Relaxed structures: Ta4RhCo

Films of Ta4RhCo with (101) faces were cut to different thicknesses. Each has the bulk's composition, and bare surfaces. The in-plane lattice was held at the bulk's, and all atoms relaxed.

Ta4RhCo (P4/mcc), relaxed in PBEsol:
{"group": "P4/mcc", "cell": {"a": 6.154, "c": 5.036}, "sites": [["Co", "2a", 0, 0, 0.25], ["Rh", "2c", 0.5, 0.5, 0.25], ["Ta", "8m", 0.1512, 0.3328, 0]]}

The (101) surface of Ta4RhCo (P4/mcc), 3.9 Å film, relaxed in r2SCAN:
12
Lattice="6.1806 0 0 0 7.9941 0 0 0 15.7186" pbc="T T F"
Rh 2.436 1.761 6.587
Ta 5.433 3.138 6.734
Co 6.128 5.752 6.992
Ta 2.28 7.194 7.13
Ta 5.268 0.11 7.212
Ta 2.036 4.224 7.253
Ta 0.913 1.472 8.507
Ta 4.145 5.352 8.466
Ta 3.901 2.382 8.589
Co 0.052 3.823 8.727
Ta 0.747 6.437 8.984
Rh 3.745 7.815 9.131

The (101) surface of Ta4RhCo (P4/mcc), 3.9 Å film, relaxed in PBEsol:
12
Lattice="6.1536 0 0 0 7.9516 0 0 0 15.7186" pbc="T T F"
Rh 2.51 1.749 6.602
Ta 5.402 3.101 6.755
Co 6.075 5.709 6.986
Ta 2.264 7.142 7.077
Ta 5.224 0.112 7.229
Ta 2.036 4.196 7.247
Ta 0.93 1.461 8.49
Ta 4.117 5.328 8.472
Ta 3.889 2.382 8.641
Co 0.078 3.816 8.732
Ta 0.752 6.424 8.964
Rh 3.644 7.776 9.116

The (101) surface of Ta4RhCo (P4/mcc), 5.8 Å film, relaxed in r2SCAN:
18
Lattice="6.1806 0 0 0 7.9941 0 0 0 17.6672" pbc="T T F"
Rh 3.184 1.628 6.688
Ta 5.237 3.386 6.723
Ta 1.822 7.214 6.721
Co 0.091 5.564 6.949
Ta 2.139 4.042 7.369
Ta 5.249 7.954 7.36
Ta 0.949 1.588 8.439
Ta 4.082 5.486 8.561
Co 6.175 3.986 8.834
Rh 3.096 7.983 8.834
Ta 4.082 2.486 9.106
Ta 0.949 6.384 9.228
Ta 5.249 0.019 10.308
Ta 2.139 3.931 10.298
Co 0.091 2.409 10.719
Ta 1.822 0.758 10.946
Ta 5.237 4.586 10.944
Rh 3.184 6.344 10.979

The (101) surface of Ta4RhCo (P4/mcc), 5.8 Å film, relaxed in PBEsol:
18
Lattice="6.1536 0 0 0 7.9516 0 0 0 17.6672" pbc="T T F"
Rh 3.164 1.597 6.71
Ta 5.19 3.33 6.748
Ta 1.831 7.176 6.732
Co 0.097 5.514 6.946
Ta 2.126 4.009 7.375
Ta 5.233 7.906 7.361
Ta 0.94 1.575 8.445
Ta 4.065 5.456 8.536
Co 0.007 3.965 8.834
Rh 3.088 7.941 8.834
Ta 4.065 2.474 9.132
Ta 0.94 6.355 9.223
Ta 5.233 0.025 10.307
Ta 2.126 3.921 10.292
Co 0.097 2.416 10.722
Ta 1.831 0.754 10.935
Ta 5.19 4.6 10.919
Rh 3.164 6.333 10.957

The (101) surface of Ta4RhCo (P4/mcc), 7.8 Å film, relaxed in r2SCAN:
24
Lattice="6.1806 0 0 0 7.9941 0 0 0 19.6159" pbc="T T F"
Rh 3.126 1.67 6.67
Ta 1.734 7.328 6.653
Ta 5.251 3.333 6.771
Co 0.058 5.583 6.958
Ta 5.2 0.002 7.345
Ta 2.078 4.017 7.397
Ta 0.942 1.573 8.486
Ta 4.109 5.436 8.571
Rh 3.079 7.914 8.704
Co 0.009 3.944 8.863
Ta 4.062 2.422 9.17
Ta 0.915 6.318 9.178
Ta 5.266 0.051 10.438
Ta 2.118 3.947 10.446
Co 6.172 2.425 10.753
Rh 3.102 6.45 10.912
Ta 2.072 0.933 11.045
Ta 5.239 4.797 11.13
Ta 4.103 2.352 12.219
Ta 0.98 6.368 12.271
Co 6.123 0.786 12.658
Ta 0.93 3.037 12.845
Rh 3.054 4.7 12.946
Ta 4.447 7.036 12.963

The (101) surface of Ta4RhCo (P4/mcc), 7.8 Å film, relaxed in PBEsol:
24
Lattice="6.1536 0 0 0 7.9516 0 0 0 19.6159" pbc="T T F"
Rh 3.114 1.63 6.692
Ta 1.757 7.258 6.683
Ta 5.216 3.286 6.79
Co 0.073 5.523 6.963
Ta 5.189 7.934 7.34
Ta 2.072 3.984 7.418
Ta 0.934 1.546 8.497
Ta 4.101 5.411 8.565
Rh 3.078 7.887 8.736
Co 0.019 3.921 8.872
Ta 4.048 2.416 9.174
Ta 0.91 6.293 9.192
Ta 5.243 0.042 10.424
Ta 2.105 3.92 10.441
Co 6.134 2.415 10.744
Rh 3.076 6.4 10.88
Ta 2.053 0.924 11.051
Ta 5.22 4.79 11.119
Ta 4.081 2.351 12.198
Ta 0.965 6.353 12.276
Co 6.081 0.812 12.653
Ta 0.938 3.049 12.826
Rh 3.04 4.705 12.924
Ta 4.396 7.029 12.933
